Crystal record: Gd3Pt2Al2 (Pbcm)

The starting structure is that of Ca3Pt2Ga2 (Pbcm), with Ca replaced by Gd, and Ga replaced by Al.

Method
VASP relaxed the atoms and the lattice in PBE+U, with PBE PAW potentials (Al, Gd, Pt), a 520 eV cutoff, Gaussian smearing of 0.1 eV, U = 6 eV on Gd f and 5×3×2 k-points along the computed cell's own vectors. The spins are collinear and spin–orbit coupling is left out, so no moment has an orbital part. An atom's moment is the part within a sphere round it, so the atoms' moments needn't add up to the cell's. In a test, a search of spin orders like the one below ended with antiparallel spins for three in four known antiferromagnets, and with parallel ones for seven in eight ferromagnets.

Computing times, on virtual CPUs of a shared Intel Xeon server
Method | k-points | Work | Runs | Total CPU time
PBE+U (VASP) | 5×3×2 | 1 cell of 28 atoms, relaxed | 5 | 70 h
A total includes any relaxation, mostly from another method's geometry, and further runs for band edges, spin states, other properties or references, whose cells and meshes can differ.

The PBE+U formation energy is against the pure elements, each relaxed by the same method, and has no fitted corrections. In a test on known compounds, such values lay typically 0.05 eV per atom from measured enthalpies, and over 0.18 in one case of ten. It doesn't show whether the crystal is stable against other compounds.

Structure
The crystal is orthorhombic, Pbcm (No. 57), with a = 5.784 Å, b = 8.036 Å, c = 13.682 Å. These and the sites are of the conventional cell, and the computed one has 28 atoms.

Element | Site | Position | Spin moment in PBE+U (μB)
Al | 4c | 0.3679, 1/4, 0 | −0.01
Al | 4d | 0.1373, 0.8985, 1/4 | 0.00
Gd | 8e | 0.1466, 0.6038, 0.0995 | 7.02
Gd | 4d | 0.3702, 0.2502, 1/4 | 7.01
Pt | 8e | 0.6380, 0.4663, 0.0939 | 0.02

Results
Net spin moment of the 28-atom cell: PBE+U gives 91.07 μB
Formation energy: PBE+U gives −0.908 eV/atom
Volume: PBE+U gives 22.71 Å³ per atom

In PBE+U the state given has parallel spins, and no gap or one of under 0.1 eV. Its spins started with sizes of 7 μB on Gd. The crystal was first relaxed from a start with parallel spins, and two other patterns of signs were then tried at that geometry. The first state is the one given. The nearest other had antiparallel spins that don't cancel, with a net moment of 76.47 μB for this cell, and lay 7 meV per atom of Gd above it. So small a difference leaves the true order open. The relaxation kept the symmetry of the atoms and their starting spins. Any distortions of under 0.02 Å were then averaged out.